Ta2NbTi3N6 (P-6)

This crystal was modelled from TaVN2 (P-6; itself made from TaN by substitution) by replacing 33.3% of the Ta by Nb in an ordered pattern, then replacing V by Ti.

PBEsol: plane-wave DFT (GPAW), gave the structure
MACE-MPA-0: machine-learned potential, relaxed for itself
PBE: plane-wave DFT (VASP), relaxed for itself

Computing times, on virtual CPUs of a shared server
Method | k-points | One run
PBEsol (GPAW) | 7×7×5 | 2.6 min on 6 CPUs
PBE (VASP) | 7×7×5 | not given
SCAN (VASP) | 7×7×5 | not given
MACE-MPA-0 | n/a | under 1 s on 1 CPU
One run is the wall time to compute the 12-atom cell from scratch, at fixed geometry with those k-points, plus any analysis of its bands, orbitals and charges, which differs between methods.

The density of states is a broadened average over interpolated bands, and can be 20% or more from the value at the Fermi level itself. The orbitals' densities at the program's own Fermi level add up to more than the PBEsol density of states. Two such values in three are over 10% too low, and some by half.

The crystal is hexagonal (P-6). Its primitive cell in POSCAR format:
Ta2NbTi3N6
1.0
5.1169 0 0
-2.5585 4.4314 0
0 0 5.7388
N Ti Nb Ta
6 3 1 2
Direct
0.3881 0.0011 0.7517
0.613 0.6119 0.7517
0.9989 0.387 0.7517
0.3881 0.0011 0.2483
0.613 0.6119 0.2483
0.9989 0.387 0.2483
0 0 0.7453
0.6667 0.3333 0
0 0 0.2547
0.3333 0.6667 0
0.3333 0.6667 0.5
0.6667 0.3333 0.5

Property | PBEsol | MACE-MPA-0 | PBE
Formation energy (eV/atom) | −1.446 | −1.223 | −1.271
Volume per atom (Å³) | 10.84 | 10.99 | 11.21
Bulk modulus (GPa) | n/a | 292 | n/a
Density of states within 0.4 eV of E_F (states/eV per atom) | 0.41 | n/a | 0.42

It has no band gap in PBEsol.

At 0 K, MACE-MPA-0 finds no imaginary vibration in a supercell of 48 atoms.